Computed properties of AgCuAs2Te2 (Pmn21)

This crystal was modelled from AgCuAs2S2 (Pmn21; itself made from CuAsS by substitution) by replacing S by Te.

We optimised the atoms and lattice with plane-wave PBE, keeping the symmetry. For comparison we relaxed it with the machine-learned potential PET-OMat-S and r2SCAN+D4.

Computing times, on virtual CPUs of a shared Intel Xeon (Granite Rapids) server
Method | k-points | One run
PBE | 7×3×5 | 4.1 min on 1 CPU
r2SCAN+D4 | 7×3×5 | 2.1 min on 1 CPU
PET-OMat-S | n/a | under 1 s on 1 CPU
One run is the wall time to compute the 12-atom cell from scratch, at fixed geometry with those k-points, plus any analysis of its bands, orbitals and charges, which differs between methods.

The density of states is a broadened average over interpolated bands, and can be 20% or more from the value at the Fermi level itself.

The crystal is orthorhombic (Pmn21). Its primitive cell in extended XYZ format, in Å:
12
Lattice="4.294 0 0 0 12.8505 0 0 0 6.0041" pbc="T T T"
Te 2.147 11.829 5.163
Te 2.147 5.175 4.054
Te 0 7.675 1.052
Te 0 1.021 2.161
Cu 2.147 1.056 3.594
Cu 0 11.794 0.592
As 2.147 9.636 3.66
As 0 3.215 0.658
As 2.147 2.822 5.216
As 0 10.029 2.214
Ag 0 5.185 2.329
Ag 2.147 7.666 5.332

At 0 K, PET-OMat-S finds no imaginary vibration in a supercell of 48 atoms.

Formation energy (eV/atom): PBE gives −0.012, PET-OMat-S gives −0.015, r2SCAN+D4 gives −0.008
Volume per atom (Å³): PBE gives 27.61, PET-OMat-S gives 27.49, r2SCAN+D4 gives 26.41
Bulk modulus (GPa): PET-OMat-S gives 47
Density of states within 0.4 eV of E_F (states/eV per atom): PBE gives 0.24, r2SCAN+D4 gives 0.20

It has no band gap in PBE, and the states at the Fermi level are mainly Te p and As p.